Relaxed structures: ScRu2CoGa4

Films of ScRu2CoGa4 with (11-20) faces were cut to different thicknesses. Each has the bulk's composition, and bare surfaces. Indices refer to the conventional cell of the ordered crystal (R-3m). On the cubic axes of the simpler crystal in which Sc and Co aren't told apart, (11-20) is of the type {110}. The in-plane lattice was held at the bulk's, and all atoms relaxed.

ScRu2CoGa4 (R-3m), relaxed in PBEsol:
{"group": "R-3m", "cell": {"a": 4.235, "c": 21.445}, "sites": [["Co", "3b", 0, 0, 0.5], ["Ga", "6c", 0, 0, 0.1319], ["Ga", "6c", 0, 0, 0.3857], ["Ru", "6c", 0, 0, 0.2499], ["Sc", "3a", 0, 0, 0]]}

The (11-20) surface of ScRu2CoGa4 (R-3m), 4.2 Å film, spin-polarized, relaxed in r2SCAN:
16
Lattice="7.6296 0.0211 0 -2.3798 6.9547 0 0 0 15.1178" pbc="T T F"
Ga 6.468 0.517 6.164
Ga -1.218 6.459 6.164
Sc -1.19 3.477 6.338
Co 3.815 0.011 6.412
Ga 3.549 2.559 6.495
Ga 1.701 4.417 6.495
Ru 1.033 1.877 6.983
Ru 4.217 5.098 6.983
Ru 5.407 1.621 8.135
Ru -0.157 5.355 8.135
Ga 2.891 0.94 8.623
Ga 2.359 6.036 8.623
Co 2.625 3.488 8.706
Sc 0 0 8.779
Ga -0.028 2.982 8.954
Ga 5.278 3.994 8.954

The (11-20) surface of ScRu2CoGa4 (R-3m), 4.2 Å film, spin-polarized, relaxed in PBEsol:
16
Lattice="7.5551 0.001 0 -2.3748 6.94 0 0 0 15.1178" pbc="T T F"
Ga 6.376 0.505 6.145
Ga -1.196 6.436 6.145
Sc -1.187 3.47 6.382
Co 3.778 0.001 6.542
Ga 3.51 2.508 6.497
Ga 1.67 4.433 6.497
Ru 1.004 1.861 6.982
Ru 4.177 5.08 6.982
Ru 5.364 1.61 8.136
Ru -0.184 5.331 8.136
Ga 2.858 0.963 8.621
Co 2.59 3.471 8.576
Ga 2.323 5.978 8.621
Sc 0 0 8.736
Ga -0.008 2.966 8.973
Ga 5.188 3.975 8.973

The (11-20) surface of ScRu2CoGa4 (R-3m), 6.4 Å film, relaxed in r2SCAN:
24
Lattice="7.6296 0.0211 0 -2.3798 6.9547 0 0 0 17.2356" pbc="T T F"
Ga 6.221 0.67 6.282
Sc -1.19 3.477 6.28
Ga -0.971 6.306 6.282
Ga 3.736 2.512 6.544
Ga 1.514 4.464 6.544
Ru 1.281 1.843 6.634
Ru 3.968 5.133 6.634
Co 3.815 0.011 6.686
Sc 0 0 8.618
Ga 2.711 0.984 8.618
Ru 5.298 1.631 8.618
Ga 0.156 2.803 8.618
Co 2.625 3.488 8.618
Ga 5.094 4.173 8.618
Ru -0.048 5.345 8.618
Ga 2.538 5.992 8.618
Co 3.815 0.011 10.55
Ru 1.281 1.843 10.601
Ru 3.968 5.133 10.601
Ga 3.736 2.512 10.692
Ga 1.514 4.464 10.692
Ga 6.221 0.67 10.953
Sc -1.19 3.477 10.955
Ga -0.971 6.306 10.953

The (11-20) surface of ScRu2CoGa4 (R-3m), 6.4 Å film, relaxed in PBEsol:
24
Lattice="7.5551 0.001 0 -2.3748 6.94 0 0 0 17.2356" pbc="T T F"
Ga 6.204 0.656 6.271
Sc -1.187 3.47 6.262
Ga -1.024 6.285 6.271
Ru 1.234 1.834 6.649
Ga 3.695 2.491 6.55
Ga 1.485 4.45 6.55
Ru 3.946 5.107 6.649
Co 3.778 0.001 6.7
Sc 0 0 8.618
Ga 2.672 0.98 8.618
Ru 5.257 1.597 8.618
Ga 0.114 2.805 8.618
Co 2.59 3.471 8.618
Ga 5.067 4.136 8.618
Ru -0.077 5.344 8.618
Ga 2.508 5.961 8.618
Co 3.778 0.001 10.535
Ru 1.234 1.834 10.587
Ru 3.946 5.107 10.587
Ga 3.695 2.491 10.685
Ga 1.485 4.45 10.685
Ga 6.204 0.656 10.965
Sc -1.187 3.47 10.973
Ga -1.024 6.285 10.965

The (11-20) surface of ScRu2CoGa4 (R-3m), 8.5 Å film, relaxed in r2SCAN:
32
Lattice="7.6296 0.0211 0 -2.3798 6.9547 0 0 0 19.3533" pbc="T T F"
Ga 6.14 0.665 6.15
Ga -0.89 6.311 6.15
Sc -1.19 3.477 6.368
Ga 3.695 2.522 6.527
Ga 1.555 4.454 6.527
Co 3.815 0.011 6.685
Ru 1.267 1.824 6.653
Ru 3.983 5.151 6.653
Sc 0 0 8.384
Ru 5.186 1.666 8.579
Ru 0.064 5.309 8.579
Ga 2.671 0.971 8.681
Ga 0.18 2.758 8.681
Co 2.625 3.488 8.655
Ga 5.069 4.218 8.681
Ga 2.579 6.005 8.681
Co 3.815 0.011 10.698
Ga 6.259 0.74 10.673
Ga 3.769 2.527 10.673
Ga 1.481 4.448 10.673
Ga -1.01 6.235 10.673
Ru 1.254 1.832 10.774
Ru 3.996 5.144 10.774
Sc -1.19 3.477 10.969
Ru 5.173 1.674 12.7
Co 2.625 3.488 12.668
Ru 0.077 5.302 12.7
Ga 2.745 0.976 12.827
Ga 2.505 5.999 12.827
Sc 0 0 12.985
Ga 0.3 2.834 13.203
Ga 4.95 4.142 13.203

The (11-20) surface of ScRu2CoGa4 (R-3m), 8.5 Å film, relaxed in PBEsol:
32
Lattice="7.5551 0.001 0 -2.3748 6.94 0 0 0 19.3533" pbc="T T F"
Ga 6.129 0.647 6.14
Ga -0.948 6.294 6.14
Sc -1.187 3.47 6.389
Ga 3.649 2.501 6.527
Ga 1.531 4.44 6.527
Co 3.778 0.001 6.706
Ru 1.225 1.814 6.667
Ru 3.955 5.127 6.667
Sc 0 0 8.387
Ru 5.155 1.645 8.556
Ru 0.025 5.296 8.556
Ga 2.636 0.966 8.691
Ga 0.155 2.745 8.693
Co 2.59 3.471 8.661
Ga 5.026 4.196 8.693
Ga 2.545 5.975 8.691
Co 3.778 0.001 10.692
Ga 6.213 0.726 10.661
Ga 3.732 2.505 10.663
Ga 1.448 4.436 10.663
Ga -1.033 6.215 10.661
Ru 1.213 1.826 10.798
Ru 3.968 5.115 10.798
Sc -1.187 3.47 10.966
Co 2.59 3.471 12.648
Ru 5.143 1.657 12.686
Ru 0.038 5.284 12.686
Ga 2.719 0.97 12.826
Ga 2.462 5.971 12.826
Sc 0 0 12.964
Ga 0.239 2.824 13.214
Ga 4.941 4.117 13.214

The (11-20) surface of ScRu2CoGa4 (R-3m), 10.6 Å film, relaxed in r2SCAN:
40
Lattice="7.6296 0.0211 0 -2.3798 6.9547 0 0 0 21.4711" pbc="T T F"
Ga 6.141 0.692 6.155
Ga -0.891 6.283 6.155
Sc -1.19 3.477 6.421
Ga 3.724 2.529 6.539
Ga 1.526 4.447 6.539
Ru 1.313 1.799 6.615
Ru 3.937 5.176 6.615
Co 3.815 0.011 6.674
Sc 0 0 8.389
Ru 5.219 1.701 8.647
Ga 0.278 2.731 8.629
Ga 4.972 4.245 8.629
Ru 0.031 5.274 8.647
Ga 2.718 0.95 8.65
Co 2.625 3.488 8.662
Ga 2.532 6.026 8.65
Co 3.815 0.011 10.736
Ga 6.289 0.738 10.736
Ru 1.38 1.822 10.736
Ga 3.808 2.53 10.736
Sc -1.19 3.477 10.736
Ga 1.442 4.446 10.736
Ru 3.87 5.154 10.736
Ga -1.039 6.238 10.736
Ga 2.718 0.95 12.821
Ru 5.219 1.701 12.824
Ga 0.278 2.731 12.842
Co 2.625 3.488 12.809
Ga 4.972 4.245 12.842
Ru 0.031 5.274 12.824
Ga 2.532 6.026 12.821
Sc 0 0 13.082
Co 3.815 0.011 14.797
Ru 1.313 1.799 14.856
Ga 3.724 2.529 14.932
Ga 1.526 4.447 14.932
Ru 3.937 5.176 14.856
Sc -1.19 3.477 15.05
Ga 6.141 0.692 15.317
Ga -0.891 6.283 15.317

The (11-20) surface of ScRu2CoGa4 (R-3m), 10.6 Å film, relaxed in PBEsol:
40
Lattice="7.5551 0.001 0 -2.3748 6.94 0 0 0 21.4711" pbc="T T F"
Ga 6.139 0.677 6.155
Ga -0.959 6.264 6.155
Sc -1.187 3.47 6.411
Ga 3.677 2.511 6.547
Ga 1.503 4.43 6.547
Ru 1.269 1.787 6.631
Ru 3.912 5.154 6.631
Co 3.778 0.001 6.693
Sc 0 0 8.412
Ru 5.185 1.678 8.633
Ga 0.236 2.723 8.63
Ga 4.944 4.218 8.63
Ru -0.005 5.263 8.633
Ga 2.683 0.943 8.659
Co 2.59 3.471 8.68
Ga 2.497 5.998 8.659
Co 3.778 0.001 10.736
Ga 6.24 0.732 10.736
Ru 1.332 1.811 10.736
Ga 3.767 2.506 10.736
Sc -1.187 3.47 10.736
Ga 1.414 4.435 10.736
Ru 3.848 5.13 10.736
Ga -1.059 6.209 10.736
Ga 2.683 0.943 12.812
Ru 5.185 1.678 12.838
Ga 0.236 2.723 12.841
Co 2.59 3.471 12.791
Ga 4.944 4.218 12.841
Ru -0.005 5.263 12.838
Ga 2.497 5.998 12.812
Sc 0 0 13.06
Co 3.778 0.001 14.778
Ru 1.269 1.787 14.841
Ru 3.912 5.154 14.841
Ga 3.677 2.511 14.924
Ga 1.503 4.43 14.924
Sc -1.187 3.47 15.06
Ga 6.139 0.677 15.316
Ga -0.959 6.264 15.316
